Relaxed structures: Cu

Films of Cu with (110) faces were cut to different thicknesses. Each has the bulk's composition, and bare surfaces. The in-plane lattice was held at the bulk's, and all atoms relaxed.

The (110) surface of Cu (Fm-3m), 3.9 Å film, relaxed in PBE (GPAW):
3
Lattice="2.5744 0 0 0 3.6407 0 0 0 15.5762" pbc="T T F"
Cu 1.287 1.82 6.564
Cu 0 0 7.788
Cu 1.287 1.82 9.012

The (110) surface of Cu (Fm-3m), 9.0 Å film, relaxed in PBE (GPAW):
7
Lattice="2.5744 0 0 0 3.6407 0 0 0 20.7287" pbc="T T F"
Cu 1.287 1.82 6.6
Cu 0 0 7.755
Cu 1.287 1.82 9.092
Cu 0 0 10.364
Cu 1.287 1.82 11.637
Cu 0 0 12.974
Cu 1.287 1.82 14.129

The (110) surface of Cu (Fm-3m), 14.2 Å film, relaxed in PBE (GPAW):
11
Lattice="2.5744 0 0 0 3.6407 0 0 0 25.8812" pbc="T T F"
Cu 1.287 1.82 6.609
Cu 0 0 7.768
Cu 1.287 1.82 9.105
Cu 0 0 10.374
Cu 1.287 1.82 11.661
Cu 0 0 12.941
Cu 1.287 1.82 14.22
Cu 0 0 15.507
Cu 1.287 1.82 16.776
Cu 0 0 18.113
Cu 1.287 1.82 19.272

The (110) surface of Cu (Fm-3m), 19.3 Å film, relaxed in PBE (GPAW):
15
Lattice="2.5744 0 0 0 3.6407 0 0 0 31.0336" pbc="T T F"
Cu 1.287 1.82 6.615
Cu 0 0 7.772
Cu 1.287 1.82 9.109
Cu 0 0 10.382
Cu 1.287 1.82 11.665
Cu 0 0 12.951
Cu 1.287 1.82 14.231
Cu 0 0 15.517
Cu 1.287 1.82 16.803
Cu 0 0 18.083
Cu 1.287 1.82 19.369
Cu 0 0 20.651
Cu 1.287 1.82 21.925
Cu 0 0 23.261
Cu 1.287 1.82 24.419
